Relaxed structures: HfTiSi2

Biaxial strain was applied to HfTiSi2 in the (001) plane. Positive strain is tensile. Indices refer to the conventional cell of the ordered crystal (P21/m). The atoms and the rest of the lattice relaxed, so that the only stress is the imposed one.

HfTiSi2 (P21/m), -1.2% biaxial strain in the (001) plane, relaxed in r2SCAN (VASP):
{"group": "P2_1/m", "cell": {"a": 5.058, "b": 3.653, "c": 6.789, "beta": 90.88}, "sites": [["Hf", "2e", 0.3717, 0.25, 0.3212], ["Si", "2e", 0.1379, 0.75, 0.5486], ["Si", "2e", 0.3506, 0.75, 0.0362], ["Ti", "2e", 0.1267, 0.25, 0.8221]]}

HfTiSi2 (P21/m), -1.2% biaxial strain in the (001) plane, relaxed in PBEsol (VASP):
{"group": "P2_1/m", "cell": {"a": 5.037, "b": 3.641, "c": 6.746, "beta": 90.98}, "sites": [["Hf", "2e", 0.3707, 0.25, 0.3211], ["Si", "2e", 0.1391, 0.75, 0.5492], ["Si", "2e", 0.3486, 0.75, 0.0357], ["Ti", "2e", 0.1267, 0.25, 0.8217]]}

HfTiSi2 (P21/m), +1.2% biaxial strain in the (001) plane, relaxed in r2SCAN (VASP):
{"group": "P2_1/m", "cell": {"a": 5.181, "b": 3.742, "c": 6.655, "beta": 90.97}, "sites": [["Hf", "2e", 0.3711, 0.25, 0.3244], ["Si", "2e", 0.1362, 0.75, 0.5495], ["Si", "2e", 0.3527, 0.75, 0.0368], ["Ti", "2e", 0.1268, 0.25, 0.8249]]}

HfTiSi2 (P21/m), +1.2% biaxial strain in the (001) plane, relaxed in PBEsol (VASP):
{"group": "P2_1/m", "cell": {"a": 5.159, "b": 3.729, "c": 6.607, "beta": 91.07}, "sites": [["Hf", "2e", 0.3702, 0.25, 0.3246], ["Si", "2e", 0.1373, 0.75, 0.5503], ["Si", "2e", 0.3508, 0.75, 0.0364], ["Ti", "2e", 0.1267, 0.25, 0.8248]]}

HfTiSi2 (P21/m), +2.4% biaxial strain in the (001) plane, relaxed in r2SCAN (VASP):
{"group": "P2_1/m", "cell": {"a": 5.242, "b": 3.786, "c": 6.593, "beta": 91.01}, "sites": [["Hf", "2e", 0.3707, 0.25, 0.3259], ["Si", "2e", 0.1355, 0.75, 0.5498], ["Si", "2e", 0.3535, 0.75, 0.0371], ["Ti", "2e", 0.1269, 0.25, 0.8263]]}

HfTiSi2 (P21/m), +2.4% biaxial strain in the (001) plane, relaxed in PBEsol (VASP):
{"group": "P2_1/m", "cell": {"a": 5.22, "b": 3.773, "c": 6.543, "beta": 91.11}, "sites": [["Hf", "2e", 0.3698, 0.25, 0.3261], ["Si", "2e", 0.1366, 0.75, 0.5507], ["Si", "2e", 0.3515, 0.75, 0.0366], ["Ti", "2e", 0.1267, 0.25, 0.8263]]}

HfTiSi2 (P21/m), +2.4% biaxial strain in the (001) plane, other dimensions held, relaxed in r2SCAN (VASP):
{"group": "P2_1/m", "cell": {"a": 5.242, "b": 3.786, "c": 6.719, "beta": 90.95}, "sites": [["Hf", "2e", 0.3711, 0.25, 0.3244], ["Si", "2e", 0.1363, 0.75, 0.5493], ["Si", "2e", 0.3527, 0.75, 0.0372], ["Ti", "2e", 0.1274, 0.25, 0.8246]]}

HfTiSi2 (P21/m), +2.4% biaxial strain in the (001) plane, other dimensions held, relaxed in PBEsol (VASP):
{"group": "P2_1/m", "cell": {"a": 5.22, "b": 3.773, "c": 6.674, "beta": 91.05}, "sites": [["Hf", "2e", 0.3702, 0.25, 0.3246], ["Si", "2e", 0.1375, 0.75, 0.55], ["Si", "2e", 0.3507, 0.75, 0.0367], ["Ti", "2e", 0.1272, 0.25, 0.8245]]}
